Relaxed structures: Mg6S2Se3Te

One point defect at a time was put into Mg6S2Se3Te: Mg vacancy (next to 3 Se and 1 Te); Se vacancy (site 3 of 3). The perfect cell has 48 atoms. Its lattice was held, and the atoms relaxed.

Mg6S2Se3Te (P3m1), relaxed in r2SCAN (VASP):
{"group": "P3m1", "cell": {"a": 4.194, "c": 20.531}, "sites": [["Mg", "1a", 0, 0, 0.003], ["Mg", "1a", 0, 0, 0.4888], ["Mg", "1b", "1/3", "2/3", 0.3217], ["Mg", "1b", "1/3", "2/3", 0.6825], ["Mg", "1c", "2/3", "1/3", 0.1545], ["Mg", "1c", "2/3", "1/3", 0.8494], ["S", "1a", 0, 0, 0.1216], ["S", "1c", "2/3", "1/3", 0.9687], ["Se", "1b", "1/3", "2/3", 0.4473], ["Se", "1b", "1/3", "2/3", 0.8078], ["Se", "1c", "2/3", "1/3", 0.28], ["Te", "1a", 0, 0, 0.6247]]}

A neutral Mg vacancy (next to 3 Se and 1 Te) in Mg6S2Se3Te (P3m1), 48-atom cell, spin-polarized, relaxed in r2SCAN (VASP):
{"group": "P3m1", "cell": {"a": 8.388, "c": 20.531}, "sites": [["Mg", "1a", 0, 0, 0.9956], ["Mg", "1b", "1/3", "2/3", 0.151], ["Mg", "1b", "1/3", "2/3", 0.8446], ["Mg", "1c", "2/3", "1/3", 0.3155], ["Mg", "1c", "2/3", "1/3", 0.6784], ["Mg", "3d", 0.0004, 0.5002, 0.9961], ["Mg", "3d", 0.001, 0.5005, 0.5148], ["Mg", "3d", 0.1588, 0.3177, 0.3167], ["Mg", "3d", 0.1668, 0.3335, 0.677], ["Mg", "3d", 0.3327, 0.1664, 0.1492], ["Mg", "3d", 0.3335, 0.1667, 0.8443], ["S", "1a", 0, 0, 0.8777], ["S", "1b", "1/3", "2/3", 0.032], ["S", "3d", 0.3331, 0.1666, 0.0308], ["S", "3d", 0.5, 0, 0.8781], ["Se", "1b", "1/3", "2/3", 0.7203], ["Se", "1c", "2/3", "1/3", 0.1912], ["Se", "1c", "2/3", "1/3", 0.5526], ["Se", "3d", 0.166, 0.3321, 0.1923], ["Se", "3d", 0.1667, 0.3334, 0.5525], ["Se", "3d", 0.3332, 0.1666, 0.7196], ["Te", "1a", 0, 0, 0.3889], ["Te", "3d", 0.002, 0.501, 0.3754]]}

A neutral Mg vacancy (next to 3 Se and 1 Te) in Mg6S2Se3Te (P3m1), 48-atom cell, spin-polarized, relaxed in PBEsol (VASP):
{"group": "P3m1", "cell": {"a": 8.379, "c": 20.495}, "sites": [["Mg", "1a", 0, 0, 0.9955], ["Mg", "1b", "1/3", "2/3", 0.152], ["Mg", "1b", "1/3", "2/3", 0.8424], ["Mg", "1c", "2/3", "1/3", 0.3159], ["Mg", "1c", "2/3", "1/3", 0.6784], ["Mg", "3d", 0.0012, 0.5006, 0.9957], ["Mg", "3d", 0.0054, 0.5027, 0.5177], ["Mg", "3d", 0.1567, 0.3135, 0.3183], ["Mg", "3d", 0.1658, 0.3316, 0.6741], ["Mg", "3d", 0.3325, 0.1663, 0.149], ["Mg", "3d", 0.3332, 0.1666, 0.8441], ["S", "1a", 0, 0, 0.8774], ["S", "1b", "1/3", "2/3", 0.0326], ["S", "3d", 0.0008, 0.5004, 0.8774], ["S", "3d", 0.3333, 0.1666, 0.0303], ["Se", "1b", "1/3", "2/3", 0.7172], ["Se", "1c", "2/3", "1/3", 0.1913], ["Se", "1c", "2/3", "1/3", 0.5526], ["Se", "3d", 0.159, 0.3181, 0.5492], ["Se", "3d", 0.1655, 0.331, 0.1934], ["Se", "3d", 0.3323, 0.1662, 0.7192], ["Te", "1a", 0, 0, 0.3962], ["Te", "3d", 0.002, 0.501, 0.3773]]}

A neutral Se vacancy (site 3 of 3) in Mg6S2Se3Te (P3m1), 48-atom cell, relaxed in r2SCAN (VASP):
{"group": "P3m1", "cell": {"a": 8.388, "c": 20.531}, "sites": [["Mg", "1a", 0, 0, 0.1514], ["Mg", "1a", 0, 0, 0.8304], ["Mg", "1b", "1/3", "2/3", 0.3175], ["Mg", "1b", "1/3", "2/3", 0.6789], ["Mg", "1c", "2/3", "1/3", 0.5188], ["Mg", "1c", "2/3", "1/3", 0.9953], ["Mg", "3d", 0.0003, 0.5002, 0.149], ["Mg", "3d", 0.0007, 0.5004, 0.8447], ["Mg", "3d", 0.1649, 0.3298, 0.9942], ["Mg", "3d", 0.1664, 0.3328, 0.512], ["Mg", "3d", 0.3099, 0.1549, 0.6835], ["Mg", "3d", 0.3374, 0.1687, 0.3185], ["S", "1a", 0, 0, 0.0318], ["S", "1c", "2/3", "1/3", 0.8769], ["S", "3d", 0.001, 0.5005, 0.0291], ["S", "3d", 0.164, 0.3279, 0.8749], ["Se", "1b", "1/3", "2/3", 0.1917], ["Se", "1b", "1/3", "2/3", 0.5532], ["Se", "3d", 0.328, 0.164, 0.5572], ["Se", "3d", 0.3352, 0.1676, 0.1925], ["Se", "3d", 0.5008, 0.0015, 0.7195], ["Te", "1c", "2/3", "1/3", 0.3808], ["Te", "3d", 0.1664, 0.3329, 0.3757]]}

A neutral Se vacancy (site 3 of 3) in Mg6S2Se3Te (P3m1), 48-atom cell, relaxed in PBEsol (VASP):
{"group": "P3m1", "cell": {"a": 8.379, "c": 20.495}, "sites": [["Mg", "1a", 0, 0, 0.1512], ["Mg", "1a", 0, 0, 0.83], ["Mg", "1b", "1/3", "2/3", 0.3173], ["Mg", "1b", "1/3", "2/3", 0.6795], ["Mg", "1c", "2/3", "1/3", 0.5205], ["Mg", "1c", "2/3", "1/3", 0.9952], ["Mg", "3d", 0.0004, 0.5002, 0.1483], ["Mg", "3d", 0.0007, 0.5003, 0.8451], ["Mg", "3d", 0.1647, 0.3294, 0.9938], ["Mg", "3d", 0.1664, 0.3329, 0.512], ["Mg", "3d", 0.3066, 0.1533, 0.6844], ["Mg", "3d", 0.3387, 0.1694, 0.3185], ["S", "1a", 0, 0, 0.0313], ["S", "1c", "2/3", "1/3", 0.8767], ["S", "3d", 0.0013, 0.5006, 0.0282], ["S", "3d", 0.1636, 0.3273, 0.8742], ["Se", "1b", "1/3", "2/3", 0.1912], ["Se", "1b", "1/3", "2/3", 0.5534], ["Se", "3d", 0.327, 0.1635, 0.558], ["Se", "3d", 0.3356, 0.1678, 0.1922], ["Se", "3d", 0.5012, 0.0023, 0.7196], ["Te", "1c", "2/3", "1/3", 0.3824], ["Te", "3d", 0.1663, 0.3327, 0.3758]]}
